Relaxed structures: RbIO2F2

Films of RbIO2F2 with (100) faces were cut to different thicknesses. Each has the bulk's composition, and bare surfaces. The in-plane lattice was held at the bulk's, and all atoms relaxed.

RbIO2F2 (Pca21), relaxed in HSE06:
{"group": "Pca2_1", "cell": {"a": 8.705, "b": 6.208, "c": 8.79}, "sites": [["F", "4a", 0.0688, 0.8457, 0.2027], ["F", "4a", 0.0711, 0.7343, 0.8498], ["I", "4a", 0.0053, 0.4438, 0.7785], ["O", "4a", 0.0331, 0.6375, 0.4678], ["O", "4a", 0.198, 0.3568, 0.7547], ["Rb", "4a", 0.2129, 0.0331, 0.4982]]}

RbIO2F2 (Pca21), relaxed in PBEsol:
{"group": "Pca2_1", "cell": {"a": 8.442, "b": 6.206, "c": 8.529}, "sites": [["F", "4a", 0.07, 0.8463, 0.2015], ["F", "4a", 0.0731, 0.7499, 0.8435], ["I", "4a", 0.0062, 0.4507, 0.7766], ["O", "4a", 0.0322, 0.627, 0.4762], ["O", "4a", 0.2083, 0.3609, 0.7553], ["Rb", "4a", 0.206, 0.0312, 0.4986]]}

RbIO2F2 (Pca21), relaxed in r2SCAN:
{"group": "Pca2_1", "cell": {"a": 8.52, "b": 6.198, "c": 8.61}, "sites": [["F", "4a", 0.0693, 0.8516, 0.2028], ["F", "4a", 0.0726, 0.7406, 0.8469], ["I", "4a", 0.0046, 0.4451, 0.7769], ["O", "4a", 0.0343, 0.6334, 0.4725], ["O", "4a", 0.2031, 0.3568, 0.755], ["Rb", "4a", 0.2094, 0.034, 0.4976]]}

RbIO2F2 (Pca21), relaxed in r2SCAN+rVV10:
{"group": "Pca2_1", "cell": {"a": 8.374, "b": 6.157, "c": 8.476}, "sites": [["F", "4a", 0.0701, 0.8551, 0.2033], ["F", "4a", 0.0734, 0.7435, 0.8448], ["I", "4a", 0.0029, 0.4461, 0.7755], ["O", "4a", 0.0373, 0.6302, 0.4748], ["O", "4a", 0.2051, 0.3562, 0.7556], ["Rb", "4a", 0.2082, 0.0351, 0.4977]]}

The (100) surface of RbIO2F2 (Pca21), 4.2 Å film, relaxed in HSE06:
12
Lattice="6.2059 0 0 0 8.7935 0 0 0 16.5172" pbc="T T F"
O 4.143 2.464 7.043
F 1.144 6.405 7.014
Rb 6.128 0.287 7.174
O 2.952 8.391 7.33
F 1.493 2.568 7.773
I 2.898 6.721 7.936
I 3.308 2.324 8.581
F 4.713 6.964 8.744
O 3.254 3.994 9.187
Rb 0.078 4.684 9.344
F 5.062 2.008 9.504
O 2.063 6.861 9.474

The (100) surface of RbIO2F2 (Pca21), 4.2 Å film, relaxed in PBEsol:
12
Lattice="6.2074 0 0 0 8.5257 0 0 0 16.5172" pbc="T T F"
O 4.152 2.413 6.947
F 1.136 6.153 7.077
Rb 6.122 0.24 7.206
O 2.954 8.204 7.395
F 1.448 2.497 7.699
I 2.907 6.51 8.023
I 3.3 2.247 8.494
F 4.76 6.76 8.819
O 3.253 3.941 9.122
Rb 0.085 4.502 9.311
F 5.071 1.891 9.441
O 2.055 6.676 9.571

The (100) surface of RbIO2F2 (Pca21), 4.2 Å film, relaxed in r2SCAN:
12
Lattice="6.1857 0 0 0 8.6185 0 0 0 16.5172" pbc="T T F"
F 1.116 6.23 7.015
O 4.137 2.475 7.056
Rb 6.105 0.261 7.19
O 2.959 8.235 7.265
F 1.464 2.528 7.776
I 2.892 6.573 7.925
I 3.294 2.263 8.592
F 4.722 6.837 8.742
O 3.227 3.926 9.252
Rb 0.081 4.57 9.327
F 5.07 1.921 9.502
O 2.048 6.784 9.462

The (100) surface of RbIO2F2 (Pca21), 4.2 Å film, relaxed in r2SCAN+rVV10:
12
Lattice="6.1416 0 0 0 8.491 0 0 0 16.5172" pbc="T T F"
F 1.105 6.103 7.006
O 4.127 2.478 7.079
Rb 6.065 0.251 7.174
O 2.952 8.111 7.219
F 1.451 2.506 7.766
I 2.874 6.464 7.918
I 3.268 2.218 8.599
F 4.691 6.751 8.751
O 3.19 3.866 9.298
Rb 0.076 4.497 9.344
O 2.014 6.724 9.438
F 5.036 1.857 9.511

The (100) surface of RbIO2F2 (Pca21), 8.4 Å film, relaxed in HSE06:
24
Lattice="6.2059 0 0 0 8.7935 0 0 0 20.7385" pbc="T T F"
O 4.007 2.233 6.636
Rb 6.176 0.411 6.728
F 1.072 6.298 7.286
O 2.623 8.442 7.504
F 1.505 2.726 7.602
I 2.841 6.773 8.067
I 3.349 2.358 8.262
O 3.604 4.068 8.664
F 4.654 7.253 8.753
F 5.181 1.835 9.034
Rb 0.094 4.501 9.628
O 2.128 6.772 9.684
Rb 0.094 0.104 11.11
O 2.128 2.375 11.054
F 5.181 6.232 11.704
F 4.654 2.857 11.985
O 3.604 8.464 12.074
I 3.349 6.754 12.476
I 2.841 2.376 12.672
F 1.505 7.123 13.137
O 2.623 4.045 13.235
F 1.072 1.902 13.452
Rb 6.176 4.807 14.011
O 4.007 6.63 14.103

The (100) surface of RbIO2F2 (Pca21), 8.4 Å film, relaxed in PBEsol:
24
Lattice="6.2074 0 0 0 8.5257 0 0 0 20.7385" pbc="T T F"
O 4.013 2.197 6.658
Rb 6.158 0.35 6.843
F 1.064 6.071 7.349
F 1.449 2.634 7.647
O 2.641 8.248 7.583
I 2.862 6.547 8.14
I 3.333 2.286 8.299
O 3.581 4.027 8.711
F 4.727 7.003 8.794
F 5.188 1.748 9.093
Rb 0.083 4.364 9.607
O 2.146 6.562 9.782
O 2.146 2.299 10.957
Rb 0.083 0.101 11.131
F 5.188 6.011 11.646
F 4.727 2.741 11.944
O 3.581 8.29 12.027
I 3.333 6.549 12.44
I 2.862 2.284 12.598
F 1.449 6.897 13.091
O 2.641 3.985 13.156
F 1.064 1.808 13.389
Rb 6.158 4.612 13.896
O 4.013 6.46 14.081

The (100) surface of RbIO2F2 (Pca21), 8.4 Å film, relaxed in r2SCAN:
24
Lattice="6.1857 0 0 0 8.6185 0 0 0 20.7385" pbc="T T F"
O 4.005 2.286 6.745
Rb 6.11 0.34 6.842
F 1.062 6.168 7.244
O 2.711 8.28 7.414
F 1.451 2.635 7.706
I 2.855 6.611 8.039
I 3.321 2.3 8.374
F 4.687 7.055 8.763
O 3.517 4.013 8.851
F 5.182 1.788 9.134
Rb 0.117 4.423 9.605
O 2.096 6.702 9.644
Rb 0.117 0.114 11.133
O 2.096 2.393 11.094
F 5.182 6.097 11.604
O 3.517 8.322 11.887
F 4.687 2.746 11.975
I 3.321 6.609 12.365
I 2.855 2.302 12.7
F 1.451 6.944 13.032
O 2.711 3.971 13.325
F 1.062 1.859 13.494
Rb 6.11 4.649 13.897
O 4.005 6.595 13.994

The (100) surface of RbIO2F2 (Pca21), 8.4 Å film, relaxed in r2SCAN+rVV10:
24
Lattice="6.1416 0 0 0 8.491 0 0 0 20.7385" pbc="T T F"
O 3.98 2.298 6.798
Rb 6.056 0.32 6.878
F 1.056 6.056 7.25
O 2.72 8.162 7.406
F 1.423 2.597 7.748
I 2.846 6.497 8.049
I 3.288 2.263 8.423
F 4.669 6.943 8.797
O 3.468 3.969 8.937
F 5.151 1.751 9.167
Rb 0.128 4.349 9.63
O 2.065 6.619 9.643
Rb 0.128 0.104 11.109
O 2.065 2.373 11.096
F 5.151 5.996 11.572
O 3.468 8.215 11.802
F 4.669 2.698 11.942
I 3.288 6.508 12.315
I 2.846 2.251 12.689
F 1.423 6.843 12.991
O 2.72 3.917 13.333
F 1.056 1.811 13.489
Rb 6.056 4.565 13.86
O 3.98 6.543 13.941

The (100) surface of RbIO2F2 (Pca21), 12.7 Å film, relaxed in HSE06:
36
Lattice="6.2059 0 0 0 8.7935 0 0 0 24.9598" pbc="T T F"
O 4.143 2.254 6.509
Rb 0.167 0.532 6.559
F 1.215 6.264 7.33
F 1.669 2.793 7.498
O 2.709 8.445 7.485
I 3.507 2.385 8.146
I 2.978 6.787 8.061
O 3.799 4.084 8.566
F 4.789 7.321 8.731
F 5.344 1.836 8.895
O 2.302 6.791 9.696
Rb 0.257 4.425 9.762
O 2.195 2.143 10.795
Rb 0.198 8.753 10.776
F 5.244 6.161 11.811
F 4.551 3.02 11.86
O 3.956 8.492 12.235
I 2.751 2.418 12.454
I 3.455 6.815 12.506
O 2.25 4.095 12.724
F 0.962 1.764 13.149
F 1.654 7.417 13.1
Rb 6.008 4.356 14.184
O 4.011 6.539 14.165
Rb 5.949 0.028 15.198
O 3.904 2.394 15.263
F 0.862 6.233 16.065
F 1.417 2.924 16.229
O 2.407 8.481 16.394
I 2.699 6.782 16.814
I 3.228 2.39 16.899
O 3.496 4.048 17.474
F 4.537 7.19 17.462
F 4.991 1.867 17.63
Rb 6.038 4.928 18.4
O 2.063 6.651 18.451

The (100) surface of RbIO2F2 (Pca21), 12.7 Å film, relaxed in PBEsol:
36
Lattice="6.2074 0 0 0 8.5257 0 0 0 24.9598" pbc="T T F"
O 4.143 2.251 6.6
Rb 0.109 0.433 6.768
F 1.197 6.058 7.466
F 1.589 2.697 7.604
O 2.754 8.252 7.586
I 3.47 2.32 8.248
I 3.003 6.569 8.186
O 3.735 4.048 8.706
F 4.874 7.066 8.815
F 5.331 1.764 9.026
Rb 0.251 4.297 9.778
O 2.332 6.622 9.848
O 2.22 2.033 10.764
Rb 0.16 8.493 10.885
F 5.24 5.946 11.8
F 4.648 2.859 11.86
O 3.902 8.295 12.292
I 2.794 2.314 12.444
I 3.414 6.577 12.516
O 2.305 4.032 12.668
F 1.56 7.122 13.099
F 0.967 1.684 13.159
Rb 6.047 4.23 14.075
O 3.987 6.295 14.196
O 3.876 2.359 15.111
Rb 5.956 0.034 15.182
F 0.877 6.027 15.934
F 1.333 2.803 16.145
O 2.473 8.311 16.253
I 2.738 6.583 16.712
I 3.205 2.306 16.774
O 3.454 3.99 17.374
F 4.618 6.96 17.356
F 5.01 1.795 17.494
Rb 6.099 4.696 18.192
O 2.064 6.514 18.359

The (100) surface of RbIO2F2 (Pca21), 12.7 Å film, relaxed in r2SCAN:
36
Lattice="6.1857 0 0 0 8.6185 0 0 0 24.9598" pbc="T T F"
O 4.184 2.373 6.66
Rb 0.123 0.428 6.759
F 1.242 6.169 7.365
O 2.875 8.29 7.403
F 1.629 2.718 7.633
I 3.047 6.643 8.077
I 3.495 2.347 8.29
O 3.699 4.039 8.838
F 4.894 7.133 8.763
F 5.358 1.812 9.048
O 2.347 6.779 9.709
Rb 0.327 4.353 9.786
O 2.195 2.022 10.821
Rb 0.193 8.557 10.857
F 5.251 6.008 11.775
F 4.589 2.883 11.881
O 3.919 8.335 12.265
I 2.759 2.324 12.484
I 3.427 6.633 12.476
O 2.266 4.026 12.695
F 1.597 7.192 13.079
F 0.935 1.698 13.184
Rb 5.993 4.248 14.103
O 3.991 6.332 14.139
Rb 5.859 0.044 15.174
O 3.838 2.47 15.251
F 0.828 6.121 15.912
O 2.486 8.348 16.122
F 1.292 2.824 16.197
I 2.691 6.656 16.67
I 3.138 2.333 16.882
F 4.557 7.028 17.326
F 4.944 1.86 17.595
O 3.311 3.981 17.557
Rb 6.063 4.737 18.2
O 2.002 6.683 18.3

The (100) surface of RbIO2F2 (Pca21), 12.7 Å film, relaxed in r2SCAN+rVV10:
36
Lattice="6.1416 0 0 0 8.491 0 0 0 24.9598" pbc="T T F"
Rb 0.137 0.416 6.849
O 4.198 2.435 6.757
F 1.253 6.096 7.407
O 2.947 8.177 7.412
F 1.624 2.704 7.705
I 3.069 6.534 8.117
I 3.485 2.327 8.374
F 4.914 6.993 8.823
O 3.654 4.002 8.993
F 5.345 1.79 9.128
O 2.355 6.725 9.738
Rb 0.371 4.296 9.845
O 2.203 1.927 10.83
Rb 0.185 8.411 10.893
F 5.221 5.891 11.783
F 4.589 2.797 11.888
O 3.888 8.207 12.305
I 2.755 2.254 12.492
I 3.387 6.499 12.468
O 2.254 3.962 12.655
F 1.553 7.042 13.072
F 0.921 1.645 13.177
Rb 5.956 4.166 14.067
O 3.939 6.172 14.13
Rb 5.771 0.051 15.114
O 3.787 2.48 15.222
F 0.796 6.035 15.832
O 2.487 8.247 15.967
F 1.228 2.747 16.137
I 2.657 6.572 16.586
I 3.073 2.289 16.843
F 4.518 6.95 17.255
O 3.195 3.931 17.548
F 4.888 1.85 17.553
Rb 6.004 4.661 18.111
O 1.944 6.681 18.203
